Computed properties of In2NTe (R-3m)

The starting structure is that of InTe (Fm-3m), with half of the Te replaced by N in one ordered arrangement.

We optimised the atoms and lattice with plane-wave PBE in VASP, keeping the symmetry. For comparison we relaxed it with the machine-learned potential PET-OMat-S.

Computing times, on virtual CPUs of a shared server
Method | k-points | One run
PBE (VASP) | 11×11×11 | 2.9 min on 2 CPUs
PET-OMat-S | n/a | under 1 s on 1 CPU
One run is the wall time to compute the 4-atom cell from scratch, at fixed geometry with those k-points, plus any analysis of its bands, orbitals and charges, which differs between methods.

A machine-learned potential finds that this structure, once disturbed, distorts and gains at least 141 meV per atom. The density of states is a broadened average over interpolated bands, and can be 20% or more from the value at the Fermi level itself. The Fermi velocity is from interpolated bands, which at times puts it 10 to 20% too low.

{"space_group": "R-3m (No. 166, hexagonal axes)", "abc_angstrom": [3.8, 3.8, 20.179], "angles": [90, 90, 120], "sites": [["N", "3a", 0, 0, 0], ["In", "6c", 0, 0, 0.2728], ["Te", "3b", 0, 0, 0.5]]}

Property | Method and value
Formation energy (eV/atom) | PBE gives 0.307, PET-OMat-S gives 0.261
Volume per atom (Å³) | PBE gives 21.02, PET-OMat-S gives 20.95
Bulk modulus (GPa) | PET-OMat-S gives 75
Density of states at E_F (states/eV per atom) | PBE gives 0.40
Mean Fermi velocity (10⁵ m/s) | PBE gives 6.9

It has no band gap in PBE, and the states at the Fermi level are mainly Te p and In s.

At 0 K, PET-OMat-S finds a vibration that is very soft or unstable. In PBE it is unstable against its elements.